Relaxed structures: BiSBr

In BiSBr, one S atom in 8 was replaced by Se or I. All runs used one cell of 24 atoms, in which the atoms and the lattice relaxed.

Se substituting for S in BiSBr (Pnma), 1 in 8, relaxed in PBE+D3(BJ) (VASP):
24
Lattice="-8.12 0 0 0 -0.0293 8.1756 4.06 9.806 -0.035" pbc="T T T"
Br -5.075 6.549 0.115
Br -1.015 6.585 0.08
Bi -1.015 1.291 1.145
Bi -5.075 1.301 1.177
S -3.041 9.28 1.343
S 1.011 9.28 1.343
S -5.075 4.364 2.704
S -1.015 4.367 2.712
Bi -3.042 6.184 2.904
Bi 1.012 6.184 2.904
Br -7.124 1.708 3.985
Br -3.027 1.708 3.985
Br -1.015 8.078 4.114
Br 3.045 8.09 4.141
Bi -5.075 3.638 5.22
Bi -1.015 3.606 5.228
S -3.042 5.43 5.433
S 1.012 5.43 5.433
Se -5.075 0.543 6.705
S -1.015 0.469 6.808
Bi -3.077 8.439 7.016
Bi 1.047 8.439 7.016
Br -3.029 3.178 8.089
Br 0.999 3.178 8.089

I substituting for S in BiSBr (Pnma), 1 in 8, relaxed in PBE+D3(BJ) (VASP):
24
Lattice="-8.2493 0 0 0 -0.0948 8.1481 4.1247 9.9708 -0.1104" pbc="T T T"
Br -5.156 6.654 0.042
Br -1.031 6.723 0.031
Bi -1.031 1.337 1.107
S -3.074 9.488 1.28
S 1.011 9.488 1.28
Bi -5.156 1.351 1.489
S -5.156 4.427 2.623
S -1.031 4.427 2.683
Bi -3.064 6.233 2.83
Bi 1.001 6.233 2.83
Br -7.255 1.787 3.897
Br -3.057 1.787 3.897
Br -1.031 8.084 3.97
Br 3.094 8.116 4.051
Bi -1.031 3.69 5.218
Bi -5.156 3.791 5.15
S -3.088 5.498 5.366
S 1.026 5.498 5.366
I -5.156 0.528 6.56
S -1.031 0.306 6.772
Bi -3.213 8.42 6.983
Bi 1.15 8.42 6.983
Br -3.05 3.114 8.022
Br 0.987 3.114 8.022
